GaNbS4 (Cmmm)

This crystal was derived from InVS4 (Cmmm; itself made from SnO2 by substitution) by replacing V by Nb, then replacing In by Ga.

How was it computed?
Structure relaxed by PBE in the program GPAW. Relaxed separately: the machine-learned potential MACE-MPA-0.

Computing times, on virtual CPUs of a shared server
Method | k-points | One run
PBE (GPAW) | 6×6×11 | 2 min on 2 CPUs
r2SCAN (VASP) | 6×6×11 | not given
MACE-MPA-0 | n/a | under 1 s on 1 CPU
One run is the wall time to compute the 6-atom cell from scratch, at fixed geometry with those k-points, plus any analysis of its bands, orbitals and charges, which differs between methods.

A machine-learned potential finds that this structure, once disturbed, distorts and gains at least 32 meV per atom. The density of states is a broadened average over interpolated bands, and can be 20% or more from the value at the Fermi level itself. The formation energy's elemental references include the S8 molecule.

Where are the atoms?
data_GaNbS4
_symmetry_space_group_name_H-M 'Cmmm'
_symmetry_Int_Tables_number 65
_cell_length_a 8.172
_cell_length_b 8.807
_cell_length_c 3.501
_cell_angle_alpha 90
_cell_angle_beta 90
_cell_angle_gamma 90
loop_
_atom_site_label
_atom_site_fract_x
_atom_site_fract_y
_atom_site_fract_z
S1 0.1963 0 0.5
S2 0 0.3076 0
Nb1 0 0.5 0.5
Ga1 0 0 0

What is known of its stability?
At 0 K, local-orbital optB88-vdW in the program CP2K finds it unstable, with imaginary vibration at the zone centre (down to 116i cm⁻¹).

What does the calculation predict?
Method | Formation energy (eV/atom) | Volume per atom (Å³) | Density of states at E_F (states/eV per atom) | Highest phonon at Γ (cm⁻¹)
PBE | −0.629 | 20.99 | 0.17 | n/a
MACE-MPA-0 | −0.585 | 21.25 | n/a | 369

It has no band gap in PBE, and the states at the Fermi level are mainly S p and Nb d. Local-orbital optB88-vdW in the program CP2K disagrees on the formation energy, giving −0.864 eV/atom.